Relaxed structures: Cd4HgS3Te2

In Cd4HgS3Te2, one Te atom in 6 (next to 2 Cd and 2 Hg) was replaced by As, Se or Bi. All runs used one cell of 30 atoms, in which the atoms and the lattice relaxed.

As substituting for Te (next to 2 Cd and 2 Hg) in Cd4HgS3Te2 (Cm), 1 in 6, relaxed in r2SCAN:
30
Lattice="-7.2101 -6.3637 -0.0303 -7.2101 6.3637 -0.0303 5.2049 0 -9.2937" pbc="T T T"
S -1.309 -4.246 -8.007
S -1.302 0 -8.002
S -1.309 4.246 -8.007
Cd 1.17 0 -7.321
Cd -6.1 -2.108 -7.228
Cd -6.1 2.108 -7.228
S -5.37 -4.245 -6.017
Cd -2.833 -4.219 -5.963
S -5.329 0 -5.995
S -5.37 4.245 -6.017
Cd -2.833 4.219 -5.963
Cd -2.764 0 -5.914
Te -9.157 0 -4.387
Te -1.982 -2.138 -4.267
Te -1.982 2.138 -4.267
Cd -6.412 -4.234 -3.68
Cd -6.398 0 -3.658
Cd -6.412 4.234 -3.68
S -5.861 -2.119 -2.347
S 1.291 0 -2.32
S -5.861 2.119 -2.347
Hg -10.584 0 -2.017
Hg -3.303 -1.836 -1.799
Hg -3.303 1.836 -1.799
Te -9.826 -2.149 -0.366
Te -9.826 2.149 -0.366
As -2.544 0 -0.184
Cd -6.993 -2.118 -0.069
Cd -14.344 0 -0.119
Cd -6.993 2.118 -0.069

As substituting for Te (next to 2 Cd and 2 Hg) in Cd4HgS3Te2 (Cm), 1 in 6, relaxed in PBEsol:
30
Lattice="-7.1439 -6.2927 -0.034 -7.1439 6.2927 -0.034 5.1519 0 -9.212" pbc="T T T"
S -1.295 -4.2 -7.939
S -1.291 0 -7.932
S -1.295 4.2 -7.939
Cd 1.16 0 -7.259
Cd -6.04 -2.085 -7.174
Cd -6.04 2.085 -7.174
S -5.319 -4.198 -5.968
S -5.319 4.198 -5.968
Cd -2.805 -4.171 -5.915
S -5.279 0 -5.946
Cd -2.739 0 -5.864
Cd -2.805 4.171 -5.915
Te -9.073 0 -4.351
Te -1.964 -2.115 -4.227
Te -1.964 2.115 -4.227
Cd -6.358 -4.188 -3.657
Cd -6.358 4.188 -3.657
Cd -6.346 0 -3.635
S -5.813 -2.096 -2.329
S 1.279 0 -2.298
S -5.813 2.096 -2.329
Hg -10.496 0 -2.001
Hg -3.296 -1.826 -1.792
Hg -3.296 1.826 -1.792
Te -9.734 -2.129 -0.37
Te -9.734 2.129 -0.37
As -2.519 0 -0.188
Cd -6.935 -2.094 -0.067
Cd -14.21 0 -0.123
Cd -6.935 2.094 -0.067

Se substituting for Te (next to 2 Cd and 2 Hg) in Cd4HgS3Te2 (Cm), 1 in 6, relaxed in r2SCAN:
30
Lattice="-7.1853 -6.5059 0.0217 -7.1853 6.5059 0.0217 5.2535 0 -9.1964" pbc="T T T"
S -1.28 -4.352 -7.89
S -1.204 0 -7.914
S -1.28 4.352 -7.89
Cd 1.246 0 -7.194
Cd -6.045 -2.152 -7.058
Cd -6.045 2.152 -7.058
S -5.306 -4.344 -5.915
S -5.282 0 -5.879
S -5.306 4.344 -5.915
Cd -2.761 -4.318 -5.803
Cd -2.717 0 -5.846
Cd -2.761 4.318 -5.803
Te -1.919 -2.152 -4.238
Te -9.126 0 -4.232
Te -1.919 2.152 -4.238
Cd -6.338 -4.339 -3.568
Cd -6.367 0 -3.553
Cd -6.338 4.339 -3.568
S -5.832 -2.163 -2.287
S 1.278 0 -2.284
S -5.832 2.163 -2.287
Hg -3.276 -2.09 -1.802
Hg -10.534 0 -1.821
Hg -3.276 2.09 -1.802
Se -2.592 0 -0.274
Te -9.776 -2.187 -0.243
Te -9.776 2.187 -0.243
Cd -6.959 -2.174 -0.007
Cd -14.294 0 0.018
Cd -6.959 2.174 -0.007

Se substituting for Te (next to 2 Cd and 2 Hg) in Cd4HgS3Te2 (Cm), 1 in 6, relaxed in PBEsol:
30
Lattice="-7.1167 -6.4407 0.0167 -7.1167 6.4407 0.0167 5.1972 0 -9.1128" pbc="T T T"
S -1.271 -4.307 -7.822
S -1.196 0 -7.845
S -1.271 4.307 -7.822
Cd 1.233 0 -7.129
Cd -5.987 -2.13 -7.004
Cd -5.987 2.13 -7.004
S -5.255 -4.3 -5.868
S -5.255 4.3 -5.868
Cd -2.733 -4.273 -5.752
S -5.23 0 -5.831
Cd -2.69 0 -5.795
Cd -2.733 4.273 -5.752
Te -1.903 -2.13 -4.197
Te -9.04 0 -4.201
Te -1.903 2.13 -4.197
Cd -6.284 -4.295 -3.546
Cd -6.311 0 -3.531
Cd -6.284 4.295 -3.546
S -5.78 -2.142 -2.272
S 1.263 0 -2.265
S -5.78 2.142 -2.272
Hg -3.26 -2.069 -1.784
Hg -10.447 0 -1.815
Hg -3.26 2.069 -1.784
Se -2.566 0 -0.277
Te -9.681 -2.163 -0.249
Te -9.681 2.163 -0.249
Cd -6.894 -2.151 -0.01
Cd -14.155 0 0.012
Cd -6.894 2.151 -0.01

Bi substituting for Te (next to 2 Cd and 2 Hg) in Cd4HgS3Te2 (Cm), 1 in 6, relaxed in r2SCAN:
30
Lattice="-7.2687 -6.3816 -0.0286 -7.2687 6.3816 -0.0286 5.2499 0 -9.3594" pbc="T T T"
S -1.378 0 -8.057
S -1.266 -4.244 -8.036
S -1.266 4.244 -8.036
Cd -6.11 -2.143 -7.269
Cd -6.11 2.143 -7.269
Cd 1.025 0 -7.188
S -5.398 -4.254 -6.002
Cd -2.84 -4.264 -6.004
S -5.392 0 -6.048
Cd -2.838 0 -5.96
S -5.398 4.254 -6.002
Cd -2.84 4.264 -6.004
Te -1.971 -2.142 -4.373
Te -9.257 0 -4.394
Te -1.971 2.142 -4.373
Cd -6.471 -4.265 -3.675
Cd -6.507 0 -3.728
Cd -6.471 4.265 -3.675
S -5.997 -2.117 -2.374
S -13.119 0 -2.411
S -5.997 2.117 -2.374
Hg -3.44 -1.866 -2.007
Hg -3.44 1.866 -2.007
Hg -10.541 0 -1.915
Te -9.907 -2.255 -0.365
Te -9.907 2.255 -0.365
Cd -7.069 -2.141 -0.052
Cd -14.201 0 -0.116
Bi -2.517 0 -0.114
Cd -7.069 2.141 -0.052

Bi substituting for Te (next to 2 Cd and 2 Hg) in Cd4HgS3Te2 (Cm), 1 in 6, relaxed in PBEsol:
30
Lattice="-7.2032 -6.3038 -0.033 -7.2032 6.3038 -0.033 5.1965 0 -9.2782" pbc="T T T"
S -1.254 -4.194 -7.968
S -1.373 0 -7.99
S -1.254 4.194 -7.968
Cd -6.049 -2.12 -7.219
Cd -6.049 2.12 -7.219
Cd 1.006 0 -7.127
S -5.35 -4.205 -5.953
Cd -2.815 -4.217 -5.958
S -5.343 0 -6.005
S -5.35 4.205 -5.953
Cd -2.815 4.217 -5.958
Cd -2.813 0 -5.91
Te -9.178 0 -4.351
Te -1.952 -2.119 -4.334
Te -1.952 2.119 -4.334
Cd -6.416 -4.214 -3.651
Cd -6.455 0 -3.712
Cd -6.416 4.214 -3.651
S -5.949 -2.088 -2.356
S -12.995 0 -2.397
S -5.949 2.088 -2.356
Hg -3.429 -1.838 -2.006
Hg -3.429 1.838 -2.006
Hg -10.456 0 -1.89
Te -9.817 -2.251 -0.374
Te -9.817 2.251 -0.374
Cd -7.013 -2.117 -0.052
Cd -14.064 0 -0.122
Bi -2.486 0 -0.106
Cd -7.013 2.117 -0.052
